Monoclinic SnSi4C2Ge3 from first principles

The starting structure is that of SiGe (F-43m), with 2/5 of the Ge replaced by C and 1/5 of the Si replaced by Sn in one ordered arrangement.

Method
VASP relaxed the cell in PBE, with PBE PAW potentials (C, Si, Ge_d, Sn_d), a 520 eV cutoff, Gaussian smearing of 0.1 eV. A copy was also relaxed with the machine-learned potential PET-OMat-S.

Computing times, on virtual CPUs of a shared server
Method | k-points | One run
PBE (VASP) | 8×8×8 | not given
r2SCAN (GPAW) | 8×8×8 | 18 min on 8 CPUs
PET-OMat-S | n/a | under 1 s on 1 CPU
One run is the wall time to compute the 10-atom cell from scratch, at fixed geometry with those k-points, plus any analysis of its bands, orbitals and charges, which differs between methods.

The density of states is a broadened average over interpolated bands, and can be 20% or more from the value at the Fermi level itself. The formation energy's elemental references include diamond-cubic C.

Structure
The crystal is monoclinic (Cm). Its primitive cell in POSCAR format:
SnSi4C2Ge3
1.0
0 -3.5884 0
-3.0115 1.7942 -5.4089
5.9609 1.7942 -5.4099
C Si Ge Sn
2 4 3 1
Direct
0.4114 0.44 0.3828
0.9755 0.2311 0.7199
0.9979 0.0493 0.9465
0.8317 0.3937 0.2697
0.5662 0.7552 0.3773
0.4124 0.2262 0.5987
0.6035 0.0723 0.1348
0.1966 0.8702 0.523
0.8271 0.6538 0.0005
0.1775 0.5581 0.797

Stability
At 0 K, PET-OMat-S finds no imaginary vibration in a supercell of 40 atoms. In PBE it is unstable against its elements.

Properties
Formation energy (eV/atom): PBE gives 0.285, PET-OMat-S gives 0.274
Volume per atom (Å³): PBE gives 17.42, PET-OMat-S gives 17.34
Bulk modulus (GPa): PET-OMat-S gives 95
Density of states at E_F (states/eV per atom): PBE gives 0.12

It has no band gap in PBE.